Relaxed structures: SiO2

The crystal structure of SiO2 was changed from P41212 to P3121, P3221 or anatase. The composition was held, and the atoms and the lattice relaxed within each structure's symmetry.

SiO2 (I41/amd), relaxed in PBE (VASP):
{"group": "I4_1/amd", "origin": 2, "cell": {"a": 3.525, "c": 8.534}, "sites": [["O", "8e", 0, 0.25, 0.0827], ["Si", "4a", 0, 0.25, 0.875]]}
